Trigonal PtCo5Pd2 from first principles

This crystal was derived from FeCo5Pd2 (P3m1; itself made from Co by substitution) by replacing Fe by Pt.

Method
The geometry is from LDA (420 eV cutoff) under symmetry constraints. Single-point runs followed with r2SCAN. Values from the machine-learned potential MACE-MPA-0 follow a separate relaxation.

Computing times, on virtual CPUs of a shared Intel Xeon (Granite Rapids) server
Method | k-points | One run
LDA | 18×18×3 | 90 s on 16 CPUs
r2SCAN | 18×18×3 | 3.3 min on 4 CPUs
MACE-MPA-0 | n/a | under 1 s on 1 CPU
One run is the wall time to compute the 8-atom cell from scratch, at fixed geometry with those k-points, plus any analysis of its bands, orbitals and charges, which differs between methods.

The density of states is a broadened average over interpolated bands, and can be 20% or more from the value at the Fermi level itself. Bulk PtCo5Pd2 was computed with parallel spins. At its relaxed geometry under LDA, one antiparallel start ends about 180 meV per magnetic atom higher, and no other order was tried.

Properties
Property | Method and value
Spin moment per atom (μB) | LDA gives 1.10, r2SCAN gives 1.24
Volume per atom (Å³) | LDA gives 11.91, MACE-MPA-0 gives 12.90
Bulk modulus (GPa) | MACE-MPA-0 gives 196
Density of states at E_F (states/eV per atom) | LDA gives 0.94, r2SCAN gives 0.78

It has no band gap in LDA, and the states at the Fermi level are mainly Co d and Pd d.

Stability
At 0 K, MACE-MPA-0 finds no imaginary vibration at the zone centre.

Structure
data_PtCo5Pd2
_symmetry_space_group_name_H-M 'P3m1'
_symmetry_Int_Tables_number 156
_cell_length_a 2.584
_cell_length_b 2.584
_cell_length_c 16.475
_cell_angle_alpha 90
_cell_angle_beta 90
_cell_angle_gamma 120
loop_
_atom_site_label
_atom_site_fract_x
_atom_site_fract_y
_atom_site_fract_z
Pt1 0.3333 0.6667 0.1682
Co1 0 0 0.0395
Co2 0 0 0.5844
Co3 0.3333 0.6667 0.6969
Co4 0 0 0.8119
Co5 0.3333 0.6667 0.9268
Pd1 0 0 0.3146
Pd2 0.3333 0.6667 0.4577